Hexagonal Bi2GaTlO6 from first principles

This crystal was built from Bi2GaAlO6 (P-6m2; itself made from InGaO3 by substitution) by replacing Al by Tl.

Method
The geometry is from PBEsol (VASP, 520 eV cutoff) under symmetry constraints. Single-point runs followed with the hybrid PBE0@PBE (GPAW). Values from the machine-learned potential SevenNet-0+D3(BJ) follow a separate relaxation.

Computing times, on virtual CPUs of a shared server
Method | k-points | One run
PBEsol (VASP) | 9×9×2 | not given
PBE0@PBE (GPAW) | 5×5×1 | 2.4 min on 4 CPUs
SevenNet-0+D3(BJ) | n/a | under 1 s on 1 CPU
One run is the wall time to compute the 10-atom cell from scratch, at fixed geometry with those k-points, plus any analysis of its bands, orbitals and charges, which differs between methods.

A machine-learned potential finds that this structure, once disturbed, distorts and gains at least 57 meV per atom. The PBE0@PBE k-mesh misses a band edge, which was reached by a step of 0.14 eV along the PBEsol bands. Spin-orbit coupling is left out of the properties listed below, though the crystal holds Bi and Tl.

Structure
The crystal is hexagonal (P-6m2). Its primitive cell in fractional coordinates:
a, b, c = 3.747, 3.747, 12.194 Å; α, β, γ = 90°, 90°, 120°
O 0.3333 0.6667 0.1815
O 0.6667 0.3333 0.6504
O 0.6667 0.3333 0.3496
O 0.3333 0.6667 0.8185
O 0 0 0
O 0 0 0.5
Tl 0.3333 0.6667 0
Ga 0.6667 0.3333 0.5
Bi 0 0 0.2668
Bi 0 0 0.7332

Stability
At 0 K, SevenNet-0+D3(BJ) finds it unstable, with imaginary vibration in a supercell of 40 atoms (down to 111i cm⁻¹).

Properties
Method | Band gap (eV) | Formation energy (eV/atom) | Volume per atom (Å³) | Bulk modulus (GPa)
PBEsol | 1.19 | −1.234 | 14.83 | n/a
PBE0@PBE | 2.76 | n/a | n/a | n/a
SevenNet-0+D3(BJ) | n/a | −1.273 | 15.03 | 130

In PBEsol the gap is indirect; the valence edge is mainly O p and Bi s; the conduction edge is mainly O p and Tl s. mBJ in the program VASP has no result, as it failed a test of convergence.